Computed properties of SrBa2F6 (P-3m1)

This crystal was modelled from SrCa2F6 (P-3m1; itself made from CaF2 by substitution) by replacing Ca by Ba.

How was it computed?
Our DFT code relaxed the cell in PBEsol, with our DFT code's soft PAW datasets, plane waves to 420 eV, Gaussian smearing of 0.02 eV. That geometry also served for the hybrid HSE06@PBE (GPAW). A copy was also relaxed with the machine-learned potential SevenNet-l3i5 and r2SCAN (our DFT code).

Computing times, on virtual CPUs of a shared Intel Xeon (Granite Rapids) server
Method | k-points | One run
PBEsol (our DFT code) | 8×8×3 | 14 s on 1 CPU
r2SCAN (our DFT code) | 8×8×3 | 17 s on 1 CPU
HSE06@PBE (GPAW) | 4×4×2 | not given
SevenNet-l3i5 | n/a | under 1 s on 1 CPU
One run is the wall time to compute the 9-atom cell from scratch, at fixed geometry with those k-points, plus any analysis of its bands, orbitals and charges, which differs between methods.

Where are the atoms?
{"space_group": "P-3m1 (No. 164)", "abc_angstrom": [4.257, 4.257, 10.408], "angles": [90, 90, 120], "sites": [["F", "2d", 0.6667, 0.3333, 0.4278], ["F", "2c", 0, 0, 0.2633], ["F", "2d", 0.3333, 0.6667, 0.0846], ["Ba", "2d", 0.6667, 0.3333, 0.1736], ["Sr", "1b", 0, 0, 0.5]]}

Ba has 8 F at 2.63 to 2.69 Å; Sr has 8 F at 2.46 to 2.57 Å.

What does the calculation predict?
Property | PBEsol | HSE06@PBE | SevenNet-l3i5 | r2SCAN
Band gap (eV) | 6.72 | 8.87 | n/a | 7.30
Formation energy (eV/atom) | −3.913 | n/a | −3.937 | −4.190
Volume per atom (Å³) | 18.15 | n/a | 19.34 | 18.60
Mean static permittivity | 8.4 | n/a | n/a | n/a
Bulk modulus (GPa) | 64 | n/a | 60 | 64
Harmonic-mean electron mass (m_e) | 0.489 | n/a | n/a | 0.510
Long-wavelength refractive index | 1.54 | n/a | n/a | n/a
Shear modulus (GPa) | 27 | n/a | 26 | 27

In PBEsol the gap is indirect; the valence edge is mainly F p; the conduction edge is mainly Ba s and F s.

What is known of its stability?
At 0 K, PBEsol finds no imaginary vibration at the zone centre.